Relaxed structures: Co5Ge

Hydrostatic pressure was applied to Co5Ge. The atoms and the lattice relaxed at each pressure.

Co5Ge (P-3m1), spin-polarized, unstable to distortion according to a learned potential, relaxed in PBEsol:
{"group": "P-3m1", "cell": {"a": 3.928, "c": 4.875}, "sites": [["Co", "1a", 0, 0, 0], ["Co", "2d", "1/3", "2/3", 0.1393], ["Co", "2d", "1/3", "2/3", 0.6506], ["Ge", "1b", 0, 0, 0.5]]}

Co5Ge (P-3m1), spin-polarized, unstable to distortion according to a learned potential, relaxed in HSE06:
{"group": "P-3m1", "cell": {"a": 4.079, "c": 5.012}, "sites": [["Co", "1a", 0, 0, 0], ["Co", "2d", "1/3", "2/3", 0.1648], ["Co", "2d", "1/3", "2/3", 0.6746], ["Ge", "1b", 0, 0, 0.5]]}

Co5Ge (P-3m1), at 2.5 GPa, spin-polarized, relaxed in r2SCAN:
{"group": "P-3m1", "cell": {"a": 3.982, "c": 4.89}, "sites": [["Co", "1a", 0, 0, 0], ["Co", "2d", "1/3", "2/3", 0.1552], ["Co", "2d", "1/3", "2/3", 0.6637], ["Ge", "1b", 0, 0, 0.5]]}

Co5Ge (P-3m1), at 2.5 GPa, spin-polarized, relaxed in PBEsol:
{"group": "P-3m1", "cell": {"a": 3.914, "c": 4.856}, "sites": [["Co", "1a", 0, 0, 0], ["Co", "2d", "1/3", "2/3", 0.1395], ["Co", "2d", "1/3", "2/3", 0.6505], ["Ge", "1b", 0, 0, 0.5]]}

Co5Ge (P-3m1), at 2.5 GPa, spin-polarized, relaxed in HSE06:
{"group": "P-3m1", "cell": {"a": 4.057, "c": 4.982}, "sites": [["Co", "1a", 0, 0, 0], ["Co", "2d", "1/3", "2/3", 0.1646], ["Co", "2d", "1/3", "2/3", 0.6737], ["Ge", "1b", 0, 0, 0.5]]}

Co5Ge (P-3m1), at 5 GPa, spin-polarized, relaxed in r2SCAN:
{"group": "P-3m1", "cell": {"a": 3.965, "c": 4.872}, "sites": [["Co", "1a", 0, 0, 0], ["Co", "2d", "1/3", "2/3", 0.1551], ["Co", "2d", "1/3", "2/3", 0.6633], ["Ge", "1b", 0, 0, 0.5]]}

Co5Ge (P-3m1), at 5 GPa, spin-polarized, relaxed in PBEsol:
{"group": "P-3m1", "cell": {"a": 3.901, "c": 4.838}, "sites": [["Co", "1a", 0, 0, 0], ["Co", "2d", "1/3", "2/3", 0.1397], ["Co", "2d", "1/3", "2/3", 0.6505], ["Ge", "1b", 0, 0, 0.5]]}

Co5Ge (P-3m1), at 5 GPa, spin-polarized, relaxed in HSE06:
{"group": "P-3m1", "cell": {"a": 4.033, "c": 4.958}, "sites": [["Co", "1a", 0, 0, 0], ["Co", "2d", "1/3", "2/3", 0.1641], ["Co", "2d", "1/3", "2/3", 0.6728], ["Ge", "1b", 0, 0, 0.5]]}

Co5Ge (P-3m1), at 10 GPa, spin-polarized, relaxed in r2SCAN:
{"group": "P-3m1", "cell": {"a": 3.935, "c": 4.838}, "sites": [["Co", "1a", 0, 0, 0], ["Co", "2d", "1/3", "2/3", 0.1549], ["Co", "2d", "1/3", "2/3", 0.6626], ["Ge", "1b", 0, 0, 0.5]]}

Co5Ge (P-3m1), at 10 GPa, spin-polarized, relaxed in PBEsol:
{"group": "P-3m1", "cell": {"a": 3.876, "c": 4.804}, "sites": [["Co", "1a", 0, 0, 0], ["Co", "2d", "1/3", "2/3", 0.1401], ["Co", "2d", "1/3", "2/3", 0.6504], ["Ge", "1b", 0, 0, 0.5]]}

Co5Ge (P-3m1), at 10 GPa, spin-polarized, relaxed in HSE06:
{"group": "P-3m1", "cell": {"a": 3.992, "c": 4.895}, "sites": [["Co", "1a", 0, 0, 0], ["Co", "2d", "1/3", "2/3", 0.1614], ["Co", "2d", "1/3", "2/3", 0.6685], ["Ge", "1b", 0, 0, 0.5]]}
